Crystal record: MnFeIr2Co2In2 (P-4m2)

MnFeIr2Co2In2 was built from MnFeIr2Co2Ga2 (P-4m2) by replacing Ga by In.

VASP relaxed the cell in r2SCAN, with PBE PAW potentials (Mn_pv, Fe, Co, In_d, Ir), a 500 eV cutoff, Gaussian smearing of 0.1 eV. A copy was also relaxed with PBEsol (VASP), the machine-learned potential PET-OMat-S and BEEF-vdW (VASP).

Computing times, on virtual CPUs of a shared Intel Xeon server
Method | k-points | One run
r2SCAN (VASP) | 10×10×7 | not given
PBEsol (VASP) | 10×10×7 | not given
BEEF-vdW (VASP) | 10×10×7 | not given
PET-OMat-S | n/a | under 1 s on 1 CPU
PBEsol+DMFT (w2dynamics) | 10×10×6 | 14 min on 8 CPUs
One run is the wall time to compute the 8-atom cell from scratch, at fixed geometry with those k-points, plus any analysis of its bands, orbitals and charges, which differs between methods. DMFT's k-points and times are for primitive cells, which can have fewer atoms, and one run covers its bands and all the iterations of its loop.

r2SCAN tends to overstate a metal's moments. The formation energy's elemental references include antiferromagnetic fcc Mn. BEEF-vdW is a GGA with nonlocal correlation for dispersion forces, fitted with surface chemistry in mind. The density of states is a broadened average over interpolated bands, and can be 20% or more from the value at the Fermi level itself. The spins were started parallel, and another order may lie lower.

The crystal is tetragonal (P-4m2). Its primitive cell in POSCAR format:
MnFeIr2Co2In2
1.0
4.3532 0 0
0 4.3532 0
0 0 6.158
Mn Fe Co In Ir
1 1 2 2 2
Direct
0 0 0
0.5 0.5 0.5
0 0.5 0.2562
0.5 0 0.7438
0.5 0.5 0
0 0 0.5
0 0.5 0.746
0.5 0 0.254

Formation energy (eV/atom): r2SCAN gives −0.156, PBEsol gives 0.025, PET-OMat-S gives −0.005, BEEF-vdW gives −0.016
Spin moment per atom (μB): r2SCAN gives 1.24, PBEsol gives 1.15, BEEF-vdW gives 1.17
Volume per atom (Å³): r2SCAN gives 14.59, PBEsol gives 14.07, PET-OMat-S gives 14.72, BEEF-vdW gives 14.89
Bulk modulus (GPa): PET-OMat-S gives 162
Density of states at E_F (states/eV per atom): r2SCAN gives 0.46, PBEsol gives 0.34, BEEF-vdW gives 0.40

It has no band gap in r2SCAN, and the states at the Fermi level are mainly Co d and Ir d. Dynamical mean-field theory (PBEsol+DMFT in w2dynamics; U = 7.3 eV and J = 0.88 eV on Co d; U = 6.6 eV and J = 0.82 eV on Fe d; U = 6 eV and J = 0.76 eV on Mn d) describes the paramagnet at 600 K. Such results depend on U and J. The paramagnet is a bad metal, in which d electrons of Mn and Fe scatter too strongly to form quasiparticles, so it has no mass enhancement. It has unscreened d moments of up to 3.8 μB.

At 0 K, PET-OMat-S finds no imaginary vibration in a supercell of 64 atoms.